Trigonal Y6WS12 from first principles

This crystal was derived from Y6WO12 (R-3) by replacing O by S.

How was it computed?
Structure relaxed by r2SCAN in the program VASP. Also run on that structure: the hybrid HSE06 (VASP).

Computing times, on virtual CPUs of a shared AMD EPYC server
Method | k-points | One run
r2SCAN (VASP) | 3×3×3 | 6.6 min on 2 CPUs
r2SCAN+rVV10 (VASP) | 3×3×3 | 7.3 min on 2 CPUs
MGGAC (VASP) | 3×3×3 | 5.6 min on 2 CPUs
B3PW91 (VASP) | 2×2×2 | 3.7 min on 16 CPUs
HSE06 (VASP) | 2×2×2 | 3.7 min on 16 CPUs
One run is the wall time to compute the 19-atom cell from scratch, at fixed geometry with those k-points, plus any analysis of its bands, orbitals and charges, which differs between methods.

A machine-learned potential finds that this structure, once disturbed, distorts and gains at least 11 meV per atom. Spin-orbit coupling is left out of the properties listed below, though the crystal holds W. The formation energy's elemental references include the S8 molecule.

Where are the atoms?
The crystal is trigonal (R-3). Its primitive cell in extended XYZ format, in Å:
19
Lattice="5.851 3.3781 3.7353 -5.851 3.3781 3.7353 0 -6.7562 3.7353" pbc="T T T"
S -1.453 1.898 6.782
S 1.453 -1.898 4.424
S 2.371 0.31 6.782
S -2.371 -0.31 4.424
S -0.917 -2.208 6.782
S 0.917 2.208 4.424
S -1.399 -5.344 5.071
S 1.399 5.344 6.135
S -3.928 3.883 5.071
S 3.928 -3.883 6.135
S 5.327 1.46 5.071
S -5.327 -1.46 6.135
Y -1.854 2.259 4.073
Y 1.854 -2.259 7.133
Y 2.883 0.476 4.073
Y -2.883 -0.476 7.133
Y -1.03 -2.735 4.073
Y 1.03 2.735 7.133
W 0 0 0

What is known of its stability?
At 0 K, the machine-learned potential PET-OMAD-S finds it unstable, with imaginary vibration at the zone centre (down to 57i cm⁻¹).

What does the calculation predict?
Band gap (eV): r2SCAN gives 0.85, HSE06 gives 1.27
Formation energy (eV/atom): r2SCAN gives −1.934
Volume per atom (Å³): r2SCAN gives 23.31
Harmonic-mean electron mass (m_e): r2SCAN gives 0.902

In r2SCAN the gap is indirect; the valence edge is mainly S p; the conduction edge is mainly W d. The hybrid B3PW91 in the program VASP disagrees on the band gap, giving 1.65 eV.